Computed properties of CaYCuAg (F-43m)

CaYCuAg was modelled from CaYAuAg (F-43m) by replacing Au by Cu.

Method
We optimised the atoms and lattice with plane-wave r2SCAN in our DFT code, keeping the symmetry. For comparison we relaxed it with the hybrid HSE06 (our DFT code) and PBEsol (our DFT code).

Computing times, on virtual CPUs of a shared AMD EPYC server
Method | k-points | One run
r2SCAN (our DFT code) | 9×9×9 | 41 s on 1 CPU
PBEsol (our DFT code) | 9×9×9 | 25 s on 1 CPU
OFR2 (VASP) | 9×9×9 | not given
TPSS (VASP) | 9×9×9 | not given
HSE06 (our DFT code) | 7×7×7 | 41 s on 4 CPUs
One run is the wall time to compute the 4-atom cell from scratch, at fixed geometry with those k-points, plus any analysis of its bands, orbitals and charges, which differs between methods.

The plasma energy is the unscreened one, from the bands' slopes on the Fermi surface, which was sampled on a fine grid of its own, and not on the k-mesh. It is not the plasmon's energy, which is shifted by transitions between bands. Among metals that have been measured, Drude fits to optical data mostly come within 10% of such values for simple and noble metals. They are up to about 40% lower for transition metals and their compounds, and lower still for strongly correlated ones. The resistivity is only the part that phonons cause in a perfect, ordered crystal, by the Boltzmann equation with harmonic phonons and no thermal expansion. In tests, half of 74 compounds measured 1.1 to 2 times r2SCAN's value, or 1.2 to 2.1 times PBEsol's, in part from their defects. A quarter measured more, carbides often several times as much, and a few about a third less than was computed. HSE06 tends to make a metal's bands too wide and its moments too large, so a GGA is often nearer to measurement.

Structure
The crystal is cubic (F-43m). Its primitive cell in extended XYZ format, in Å:
4
Lattice="0 3.5625 3.5625 3.5625 0 3.5625 3.5625 3.5625 0" pbc="T T T"
Ca 0 0 0
Y 3.562 3.562 3.562
Ag 5.344 5.344 5.344
Cu 1.781 1.781 1.781

Stability
At 0 K, r2SCAN finds no imaginary vibration in a supercell of 32 atoms.

Properties
Method | Formation energy (eV/atom) | Volume per atom (Å³) | Resistivity from phonons at 300 K (mean over directions), in μΩ cm | Drude plasma energy (mean over directions), in eV
r2SCAN | −0.186 | 22.61 | 17.5 | 5.61
HSE06 | −0.181 | 23.38 | n/a | n/a
PBEsol | −0.187 | 21.85 | 17.5 | 5.38

It has no band gap in r2SCAN. It has none in HSE06 either.